Relaxed structures: Sr2Rh4Sn3Sb

One point defect at a time was put into Sr2Rh4Sn3Sb: Rh vacancy (site 1 of 3); Sb-on-Rh antisite (site 2 of 3); Sn vacancy (4-fold site). The perfect cell has 30 atoms. Its lattice was held, and the atoms relaxed.

Sr2Rh4Sn3Sb (P-4m2), relaxed in r2SCAN:
{"group": "P-4m2", "cell": {"a": 4.58, "c": 10.58}, "sites": [["Rh", "1a", 0, 0, 0], ["Rh", "1b", 0.5, 0.5, 0], ["Rh", "2g", 0, 0.5, 0.6253], ["Sb", "1d", 0, 0, 0.5], ["Sn", "1c", 0.5, 0.5, 0.5], ["Sn", "2g", 0, 0.5, 0.8751], ["Sr", "2g", 0, 0.5, 0.2463]]}

Sr2Rh4Sn3Sb (P-4m2), relaxed in PBEsol:
{"group": "P-4m2", "cell": {"a": 4.537, "c": 10.551}, "sites": [["Rh", "1a", 0, 0, 0], ["Rh", "1b", 0.5, 0.5, 0], ["Rh", "2g", 0, 0.5, 0.6259], ["Sb", "1d", 0, 0, 0.5], ["Sn", "1c", 0.5, 0.5, 0.5], ["Sn", "2g", 0, 0.5, 0.874], ["Sr", "2g", 0, 0.5, 0.2459]]}

A neutral Rh vacancy (site 1 of 3) in Sr2Rh4Sn3Sb (P-4m2), 30-atom cell, relaxed in r2SCAN:
{"group": "C222", "cell": {"a": 6.476, "b": 19.429, "c": 10.58}, "sites": [["Rh", "2b", 0, 0.5, 0], ["Rh", "4g", 0, 0.1727, 0], ["Rh", "4g", 0, 0.3341, 0], ["Rh", "4k", 0.25, 0.25, 0.6203], ["Rh", "8l", 0.247, 0.0814, 0.3668], ["Sb", "2d", 0, 0, 0.5], ["Sb", "4h", 0, 0.3365, 0.5], ["Sn", "2c", 0, 0.5, 0.5], ["Sn", "4h", 0, 0.1642, 0.5], ["Sn", "4k", 0.25, 0.25, 0.8709], ["Sn", "8l", 0.2349, 0.0812, 0.1113], ["Sr", "4k", 0.25, 0.25, 0.2464], ["Sr", "8l", 0.2411, 0.4167, 0.7575]]}

A neutral Rh vacancy (site 1 of 3) in Sr2Rh4Sn3Sb (P-4m2), 30-atom cell, relaxed in PBEsol:
{"group": "C222", "cell": {"a": 6.416, "b": 19.251, "c": 10.551}, "sites": [["Rh", "2b", 0, 0.5, 0], ["Rh", "4g", 0, 0.1735, 0], ["Rh", "4g", 0, 0.3345, 0], ["Rh", "4k", 0.25, 0.25, 0.6205], ["Rh", "8l", 0.2469, 0.0813, 0.3657], ["Sb", "2d", 0, 0, 0.5], ["Sb", "4h", 0, 0.3365, 0.5], ["Sn", "2c", 0, 0.5, 0.5], ["Sn", "4h", 0, 0.1641, 0.5], ["Sn", "4k", 0.25, 0.25, 0.8692], ["Sn", "8l", 0.2309, 0.0804, 0.111], ["Sr", "4k", 0.25, 0.25, 0.2456], ["Sr", "8l", 0.2385, 0.4165, 0.7576]]}

A neutral Sb-on-Rh antisite (site 2 of 3) in Sr2Rh4Sn3Sb (P-4m2), 30-atom cell, relaxed in r2SCAN:
30
Lattice="-4.5795 4.5795 0 -4.5795 -9.159 0 0 0 10.5797" pbc="T T T"
Sb -6.793 -6.446 0.043
Rh -8.95 -4.694 0.002
Rh -4.681 -4.612 0.04
Rh -2.393 -2.339 0.003
Sn -2.236 -0.003 1.207
Sn -2.368 -4.616 1.336
Sn -6.901 -4.19 1.67
Sr -4.495 -2.193 2.623
Sr -4.58 2.27 2.577
Sr -4.711 -6.784 2.716
Rh -2.316 -0.01 3.88
Rh -2.286 -4.538 3.967
Rh -6.891 -4.573 4.183
Sb -4.546 -4.569 5.326
Sn -2.294 -2.256 5.282
Sn -6.861 -2.225 5.3
Sb -4.577 0.008 5.276
Sb -0.082 -0.049 5.298
Sn -2.35 2.218 5.316
Rh -4.591 -6.909 6.548
Rh -4.57 -2.27 6.606
Rh -4.636 2.25 6.637
Sr -6.85 -4.645 7.836
Sr -2.319 -4.594 7.978
Sr -2.336 -0.008 8.037
Sn -4.424 -7.004 9.142
Sn -4.647 -2.368 9.23
Sn -4.739 2.186 9.244
Rh -6.883 -2.273 10.578
Rh -4.675 -0.13 10.578

A neutral Sb-on-Rh antisite (site 2 of 3) in Sr2Rh4Sn3Sb (P-4m2), 30-atom cell, relaxed in PBEsol:
30
Lattice="-4.5371 4.5371 0 -4.5378 -9.0749 0 0 0 10.5512" pbc="T T T"
Sb -6.73 -6.39 0.045
Rh -8.866 -4.625 0.004
Rh -4.639 -4.568 0.038
Rh -2.38 -2.327 0.01
Rh -4.634 -0.136 0.001
Sn -2.217 -0.005 1.208
Sn -2.35 -4.586 1.347
Sn -6.829 -4.145 1.679
Sr -4.447 -2.172 2.618
Sr -4.54 2.248 2.563
Sr -4.672 -6.724 2.712
Rh -2.293 -0.011 3.857
Rh -2.267 -4.496 3.952
Rh -6.827 -4.543 4.168
Sb -4.506 -4.526 5.315
Sn -6.8 -2.212 5.282
Sn -2.269 -2.235 5.268
Sb -0.081 -0.05 5.285
Sb -4.535 0.013 5.258
Sn -2.33 2.192 5.304
Rh -4.553 -6.845 6.532
Rh -4.526 -2.242 6.586
Rh -4.591 2.231 6.635
Sr -6.793 -4.603 7.816
Sr -2.292 -4.551 7.953
Sr -2.314 -0.008 8.022
Sn -4.382 -6.922 9.1
Sn -4.601 -2.352 9.183
Sn -4.698 2.17 9.224
Rh -6.815 -2.261 10.539

A neutral Sn vacancy (4-fold site) in Sr2Rh4Sn3Sb (P-4m2), 30-atom cell, relaxed in r2SCAN:
{"group": "C222", "cell": {"a": 6.476, "b": 19.429, "c": 10.58}, "sites": [["Rh", "2a", 0, 0, 0], ["Rh", "2b", 0, 0.5, 0], ["Rh", "4g", 0, 0.1671, 0], ["Rh", "4g", 0, 0.3325, 0], ["Rh", "4k", 0.25, 0.25, 0.6201], ["Rh", "8l", 0.2486, 0.0818, 0.3756], ["Sb", "2d", 0, 0, 0.5], ["Sb", "4h", 0, 0.3385, 0.5], ["Sn", "4h", 0, 0.1652, 0.5], ["Sn", "4k", 0.25, 0.25, 0.8721], ["Sn", "8l", 0.2498, 0.0837, 0.1257], ["Sr", "4k", 0.25, 0.25, 0.2485], ["Sr", "8l", 0.2476, 0.4183, 0.7504]]}

A neutral Sn vacancy (4-fold site) in Sr2Rh4Sn3Sb (P-4m2), 30-atom cell, relaxed in PBEsol:
{"group": "C222", "cell": {"a": 6.416, "b": 19.251, "c": 10.551}, "sites": [["Rh", "2a", 0, 0, 0], ["Rh", "2b", 0, 0.5, 0], ["Rh", "4g", 0, 0.1672, 0], ["Rh", "4g", 0, 0.3326, 0], ["Rh", "4k", 0.25, 0.25, 0.6202], ["Rh", "8l", 0.2467, 0.4197, 0.3762], ["Sb", "2d", 0, 0, 0.5], ["Sb", "4h", 0, 0.3381, 0.5], ["Sn", "4h", 0, 0.1643, 0.5], ["Sn", "4k", 0.25, 0.25, 0.8709], ["Sn", "8l", 0.2497, 0.0838, 0.1272], ["Sr", "4k", 0.25, 0.25, 0.2488], ["Sr", "8l", 0.248, 0.4182, 0.7512]]}
